Hexagonal Sn6CuTeSe from first principles

This crystal was derived from Ti6CuTe2 (P-62m) by replacing 50% of the Te by Se in an ordered pattern, then replacing Ti by Sn.

Method
Structure relaxed by r2SCAN in our DFT code. Relaxed separately: PBEsol (our DFT code) and the machine-learned potential SevenNet-l3i5.

Computing times, on virtual CPUs of a shared AMD EPYC server
Method | k-points | One run
r2SCAN (our DFT code) | 5×5×9 | 1.7 min on 1 CPU
r2SCAN (VASP) | 5×5×9 | not given
PBEsol (our DFT code) | 5×5×9 | 57 s on 1 CPU
rMS-RPBEl (VASP) | 5×5×9 | not given
r2SCAN+SOC (our DFT code) | 5×5×9 | 2 min on 2 CPUs
HISS+SOC (our DFT code) | 5×5×9 | 6.3 min on 16 CPUs
HSE06 (our DFT code) | 5×5×9 | 69 s on 8 CPUs
SevenNet-l3i5 | n/a | under 1 s on 1 CPU
One run is the wall time to compute the 9-atom cell from scratch, at fixed geometry with those k-points, plus any analysis of its bands, orbitals and charges, which differs between methods.

A machine-learned potential finds that this structure, once disturbed, distorts and gains at least 45 meV per atom. The density of states is a broadened average over interpolated bands, and can be 20% or more from the value at the Fermi level itself.

Properties
Property | r2SCAN | PBEsol | SevenNet-l3i5
Formation energy (eV/atom) | 0.149 | −0.012 | 0.038
Volume per atom (Å³) | 26.42 | 25.14 | 26.77
Density of states at E_F (states/eV per atom) | 0.46 | 0.46 | n/a

It has no band gap in r2SCAN. It has none in HISS+SOC or HSE06 either.

Stability
At 0 K, SevenNet-l3i5 finds it unstable, with imaginary vibration at the zone centre (down to 70i cm⁻¹). In r2SCAN it is unstable against its elements.

Structure
data_Sn6CuTeSe
_symmetry_space_group_name_H-M 'P-6'
_symmetry_Int_Tables_number 174
_cell_length_a 8.202
_cell_length_b 8.202
_cell_length_c 4.082
_cell_angle_alpha 90
_cell_angle_beta 90
_cell_angle_gamma 120
loop_
_atom_site_label
_atom_site_fract_x
_atom_site_fract_y
_atom_site_fract_z
Sn1 0.0208 0.3799 0
Sn2 0.2266 0.2243 0.5
Cu1 0 0 0
Se1 0.3333 0.6667 0.5
Te1 0.6667 0.3333 0.5